Computed properties of Sc2In2AlGa2N7 (Cm)

Sc2In2AlGa2N7 was built from Sc2In2Ga3N7 (Cm; itself made from ScN by substitution) by replacing 33.3% of the Ga by Al in an ordered pattern.

How was it computed?
VASP relaxed the cell in HSE06, with PBE PAW potentials (N, Al, Sc_sv, Ga_d, In_d), a 520 eV cutoff, Gaussian smearing of 0.02 eV, 25% exact exchange screened at 0.2 1/Å, and energies, forces and stresses corrected to twice the k-points along each axis by r2SCAN's change. A copy was also relaxed with r2SCAN (VASP).

Computing times, on virtual CPUs of a shared AMD EPYC server
Method | k-points | One run
HSE06 (VASP) | 3×3×2 | 13 min on 16 CPUs
r2SCAN (VASP) | 6×6×4 | 2.8 min on 8 CPUs
TPSS (VASP) | 6×6×4 | 9.5 min on 2 CPUs
HSE12s (VASP) | 4×4×2 | 27 min on 16 CPUs
HSE06+BSE (VASP) | 7×7×4 | 52 min on 16 CPUs
One run is the wall time to compute the 14-atom cell from scratch, at fixed geometry with those k-points, plus any analysis of its bands, orbitals and charges, which differs between methods. Semilocal runs correct the energies, forces and stresses of HSE06 (VASP) for a coarse k-mesh, and a single run's time leaves them out. The time of a method with +BSE in its name includes its semilocal bands and screening, but not the run whose gap it borrows.

A machine-learned potential finds that this structure, once disturbed, distorts and gains at least 13 meV per atom. The HSE06 k-mesh is coarse, which can put its gap about 0.1 eV off.

Where are the atoms?
The crystal is monoclinic (Cm). Its primitive cell in fractional coordinates:
a, b, c = 5.428, 5.428, 6.922 Å; α, β, γ = 97.6°, 97.6°, 48.57°
N 0.7957 0.7957 0.8586
N 0.0621 0.0621 0.728
N 0.3543 0.3543 0.5453
N 0.6389 0.6389 0.4362
N 0.9418 0.9418 0.2778
N 0.1961 0.1961 0.1445
N 0.4935 0.4935 0.0121
Sc 0.5709 0.5709 0.7196
Sc 0.8596 0.8596 0.5624
Al 0.998 0.998 0.007
Ga 0.1465 0.1465 0.4164
Ga 0.4429 0.4429 0.2896
In 0.2828 0.2828 0.8561
In 0.7169 0.7169 0.1463

What is known of its stability?
At 0 K, the machine-learned potential PET-MAD-S 1.6+D3(BJ) finds it unstable, with imaginary vibration at the zone centre (down to 146i cm⁻¹).

What does the calculation predict?
Property | Method and value
Band gap (eV) | HSE06 gives 3.01, r2SCAN gives 2.24
Formation energy (eV/atom) | HSE06 gives −0.674, r2SCAN gives −0.792
Volume per atom (Å³) | HSE06 gives 10.81, r2SCAN gives 10.91
Harmonic-mean electron mass (m_e) | r2SCAN gives 0.227

In HSE06 the gap is indirect. Excitons were added by the Bethe-Salpeter equation (HSE06+BSE, in VASP), on r2SCAN bands moved rigidly to the gap of HSE06. The equation's k-mesh and limited bands can put its refractive index 5% off, or 10% near the absorption edge. HSE06's gap is often 1 to 3 eV too narrow in a wide-gap crystal, and about 1 eV in a thin film, which puts the excitons too low by as much, and an index up to 15% too high. In HSE06+BSE, the mean refractive index at 589 nm is 2.91.